Relaxed structures: Y2Pt4ZnGa3

A uniaxial stress strained Y2Pt4ZnGa3 along [110]. Positive strain is tensile. The atoms and the rest of the lattice relaxed, so that the only stress is the imposed one.

Y2Pt4ZnGa3 (P-4m2), relaxed in PBEsol (VASP):
{"group": "P-4m2", "cell": {"a": 4.03, "c": 11.005}, "sites": [["Ga", "1d", 0, 0, 0.5], ["Ga", "2g", 0, 0.5, 0.8658], ["Pt", "1a", 0, 0, 0], ["Pt", "1b", 0.5, 0.5, 0], ["Pt", "2g", 0, 0.5, 0.6442], ["Y", "2g", 0, 0.5, 0.2538], ["Zn", "1c", 0.5, 0.5, 0.5]]}

Y2Pt4ZnGa3 (P-4m2), relaxed in mBEEF (VASP):
{"group": "P-4m2", "cell": {"a": 4.049, "c": 10.909}, "sites": [["Ga", "1d", 0, 0, 0.5], ["Ga", "2g", 0, 0.5, 0.8664], ["Pt", "1a", 0, 0, 0], ["Pt", "1b", 0.5, 0.5, 0], ["Pt", "2g", 0, 0.5, 0.6432], ["Y", "2g", 0, 0.5, 0.2531], ["Zn", "1c", 0.5, 0.5, 0.5]]}

Y2Pt4ZnGa3 (P-4m2), -1.2% uniaxial strain along [110], relaxed in r2SCAN (VASP):
{"group": "C222", "cell": {"a": 5.686, "b": 5.765, "c": 11.06}, "sites": [["Ga", "2d", 0, 0, 0.5], ["Ga", "4k", 0.25, 0.25, 0.8666], ["Pt", "2a", 0, 0, 0], ["Pt", "2b", 0, 0.5, 0], ["Pt", "4k", 0.25, 0.25, 0.6445], ["Y", "4k", 0.25, 0.25, 0.2539], ["Zn", "2c", 0, 0.5, 0.5]]}

Y2Pt4ZnGa3 (P-4m2), -2.4% uniaxial strain along [110], relaxed in r2SCAN (VASP):
{"group": "C222", "cell": {"a": 5.617, "b": 5.774, "c": 11.132}, "sites": [["Ga", "2d", 0, 0, 0.5], ["Ga", "4k", 0.25, 0.25, 0.8665], ["Pt", "2a", 0, 0, 0], ["Pt", "2b", 0, 0.5, 0], ["Pt", "4k", 0.25, 0.25, 0.6453], ["Y", "4k", 0.25, 0.25, 0.2538], ["Zn", "2c", 0, 0.5, 0.5]]}

Y2Pt4ZnGa3 (P-4m2), -2.4% uniaxial strain along [110], relaxed in PBEsol (VASP):
{"group": "C222", "cell": {"a": 5.563, "b": 5.7, "c": 11.179}, "sites": [["Ga", "2d", 0, 0, 0.5], ["Ga", "4k", 0.25, 0.25, 0.8655], ["Pt", "2a", 0, 0, 0], ["Pt", "2b", 0, 0.5, 0], ["Pt", "4k", 0.25, 0.25, 0.6464], ["Y", "4k", 0.25, 0.25, 0.2533], ["Zn", "2c", 0, 0.5, 0.5]]}

Y2Pt4ZnGa3 (P-4m2), -2.4% uniaxial strain along [110], relaxed in mBEEF (VASP):
{"group": "C222", "cell": {"a": 5.588, "b": 5.723, "c": 11.061}, "sites": [["Ga", "2d", 0, 0, 0.5], ["Ga", "4k", 0.25, 0.25, 0.8656], ["Pt", "2a", 0, 0, 0], ["Pt", "2b", 0, 0.5, 0], ["Pt", "4k", 0.25, 0.25, 0.6448], ["Y", "4k", 0.25, 0.25, 0.2529], ["Zn", "2c", 0, 0.5, 0.5]]}

Y2Pt4ZnGa3 (P-4m2), -3.6% uniaxial strain along [110], relaxed in r2SCAN (VASP):
{"group": "C222", "cell": {"a": 5.548, "b": 5.775, "c": 11.221}, "sites": [["Ga", "2d", 0, 0, 0.5], ["Ga", "4k", 0.25, 0.25, 0.8665], ["Pt", "2a", 0, 0, 0], ["Pt", "2b", 0, 0.5, 0], ["Pt", "4k", 0.25, 0.25, 0.6464], ["Y", "4k", 0.25, 0.25, 0.2534], ["Zn", "2c", 0, 0.5, 0.5]]}

Y2Pt4ZnGa3 (P-4m2), -3.6% uniaxial strain along [110], relaxed in PBEsol (VASP):
{"group": "C222", "cell": {"a": 5.494, "b": 5.699, "c": 11.268}, "sites": [["Ga", "2d", 0, 0, 0.5], ["Ga", "4k", 0.25, 0.25, 0.8653], ["Pt", "2a", 0, 0, 0], ["Pt", "2b", 0, 0.5, 0], ["Pt", "4k", 0.25, 0.25, 0.6473], ["Y", "4k", 0.25, 0.25, 0.2531], ["Zn", "2c", 0, 0.5, 0.5]]}

Y2Pt4ZnGa3 (P-4m2), -3.6% uniaxial strain along [110], relaxed in mBEEF (VASP):
{"group": "C222", "cell": {"a": 5.519, "b": 5.719, "c": 11.148}, "sites": [["Ga", "2d", 0, 0, 0.5], ["Ga", "4k", 0.25, 0.25, 0.8652], ["Pt", "2a", 0, 0, 0], ["Pt", "2b", 0, 0.5, 0], ["Pt", "4k", 0.25, 0.25, 0.6457], ["Y", "4k", 0.25, 0.25, 0.2526], ["Zn", "2c", 0, 0.5, 0.5]]}

Y2Pt4ZnGa3 (P-4m2), -3.6% uniaxial strain along [110], other dimensions held, relaxed in r2SCAN (VASP):
{"group": "C222", "cell": {"a": 5.548, "b": 5.755, "c": 10.99}, "sites": [["Ga", "2d", 0, 0, 0.5], ["Ga", "4k", 0.25, 0.25, 0.8657], ["Pt", "2a", 0, 0, 0], ["Pt", "2b", 0, 0.5, 0], ["Pt", "4k", 0.25, 0.25, 0.6445], ["Y", "4k", 0.25, 0.25, 0.2531], ["Zn", "2c", 0, 0.5, 0.5]]}

Y2Pt4ZnGa3 (P-4m2), -3.6% uniaxial strain along [110], other dimensions held, relaxed in PBEsol (VASP):
{"group": "C222", "cell": {"a": 5.494, "b": 5.699, "c": 11.004}, "sites": [["Ga", "2d", 0, 0, 0.5], ["Ga", "4k", 0.25, 0.25, 0.8648], ["Pt", "2a", 0, 0, 0], ["Pt", "2b", 0, 0.5, 0], ["Pt", "4k", 0.25, 0.25, 0.6452], ["Y", "4k", 0.25, 0.25, 0.2526], ["Zn", "2c", 0, 0.5, 0.5]]}

Y2Pt4ZnGa3 (P-4m2), -3.6% uniaxial strain along [110], other dimensions held, relaxed in mBEEF (VASP):
{"group": "C222", "cell": {"a": 5.519, "b": 5.726, "c": 10.911}, "sites": [["Ga", "2d", 0, 0, 0.5], ["Ga", "4k", 0.25, 0.25, 0.8663], ["Pt", "2a", 0, 0, 0], ["Pt", "2b", 0, 0.5, 0], ["Pt", "4k", 0.25, 0.25, 0.6446], ["Y", "4k", 0.25, 0.25, 0.2524], ["Zn", "2c", 0, 0.5, 0.5]]}
